Relaxed structures: Pd12Ag3Ga

In Pd12Ag3Ga, one Ag atom in 6 (site 1 of 2) was replaced by Cu or Pt. All runs used one cell of 32 atoms, in which the atoms and the lattice relaxed.

Pd12Ag3Ga (P4/mmm), relaxed in r2SCAN (VASP):
{"group": "P4/mmm", "cell": {"a": 3.966, "c": 15.561}, "sites": [["Ag", "1c", 0.5, 0.5, 0], ["Ag", "2h", 0.5, 0.5, 0.2542], ["Ga", "1d", 0.5, 0.5, 0.5], ["Pd", "1a", 0, 0, 0], ["Pd", "1b", 0, 0, 0.5], ["Pd", "2g", 0, 0, 0.2539], ["Pd", "4i", 0, 0.5, 0.127], ["Pd", "4i", 0, 0.5, 0.3821]]}

Pd12Ag3Ga (P4/mmm), relaxed in PBEsol (VASP):
{"group": "P4/mmm", "cell": {"a": 3.924, "c": 15.415}, "sites": [["Ag", "1c", 0.5, 0.5, 0], ["Ag", "2h", 0.5, 0.5, 0.2535], ["Ga", "1d", 0.5, 0.5, 0.5], ["Pd", "1a", 0, 0, 0], ["Pd", "1b", 0, 0, 0.5], ["Pd", "2g", 0, 0, 0.2531], ["Pd", "4i", 0, 0.5, 0.1266], ["Pd", "4i", 0, 0.5, 0.381]]}

Cu substituting for Ag (site 1 of 2) in Pd12Ag3Ga (P4/mmm), 1 in 6, relaxed in r2SCAN (VASP):
{"group": "I4/mmm", "cell": {"a": 5.594, "c": 30.96}, "sites": [["Ag", "2b", 0, 0, 0.5], ["Ag", "4e", 0, 0, 0.1266], ["Ag", "4e", 0, 0, 0.3748], ["Cu", "2a", 0, 0, 0], ["Ga", "4e", 0, 0, 0.2498], ["Pd", "4c", 0, 0.5, 0], ["Pd", "4d", 0, 0.5, 0.25], ["Pd", "8g", 0, 0.5, 0.1257], ["Pd", "16m", 0.2459, 0.2459, 0.0617], ["Pd", "16m", 0.2495, 0.2495, 0.3096]]}

Cu substituting for Ag (site 1 of 2) in Pd12Ag3Ga (P4/mmm), 1 in 6, relaxed in PBEsol (VASP):
{"group": "I4/mmm", "cell": {"a": 5.536, "c": 30.675}, "sites": [["Ag", "2b", 0, 0, 0.5], ["Ag", "4e", 0, 0, 0.1263], ["Ag", "4e", 0, 0, 0.3749], ["Cu", "2a", 0, 0, 0], ["Ga", "4e", 0, 0, 0.2498], ["Pd", "4c", 0, 0.5, 0], ["Pd", "4d", 0, 0.5, 0.25], ["Pd", "8g", 0, 0.5, 0.1254], ["Pd", "16m", 0.2463, 0.2463, 0.0617], ["Pd", "16m", 0.2495, 0.2495, 0.3101]]}

Pt substituting for Ag (site 1 of 2) in Pd12Ag3Ga (P4/mmm), 1 in 6, relaxed in r2SCAN (VASP):
{"group": "I4/mmm", "cell": {"a": 5.599, "c": 31.098}, "sites": [["Ag", "2b", 0, 0, 0.5], ["Ag", "4e", 0, 0, 0.1273], ["Ag", "4e", 0, 0, 0.3738], ["Ga", "4e", 0, 0, 0.2497], ["Pd", "4c", 0, 0.5, 0], ["Pd", "4d", 0, 0.5, 0.25], ["Pd", "8g", 0, 0.5, 0.1265], ["Pd", "16m", 0.2479, 0.2479, 0.0628], ["Pd", "16m", 0.2495, 0.2495, 0.3091], ["Pt", "2a", 0, 0, 0]]}

Pt substituting for Ag (site 1 of 2) in Pd12Ag3Ga (P4/mmm), 1 in 6, relaxed in PBEsol (VASP):
{"group": "I4/mmm", "cell": {"a": 5.538, "c": 30.85}, "sites": [["Ag", "2b", 0, 0, 0.5], ["Ag", "4e", 0, 0, 0.127], ["Ag", "4e", 0, 0, 0.374], ["Ga", "4e", 0, 0, 0.2498], ["Pd", "4c", 0, 0.5, 0], ["Pd", "4d", 0, 0.5, 0.25], ["Pd", "8g", 0, 0.5, 0.1263], ["Pd", "16m", 0.2481, 0.2481, 0.0627], ["Pd", "16m", 0.2496, 0.2496, 0.3097], ["Pt", "2a", 0, 0, 0]]}
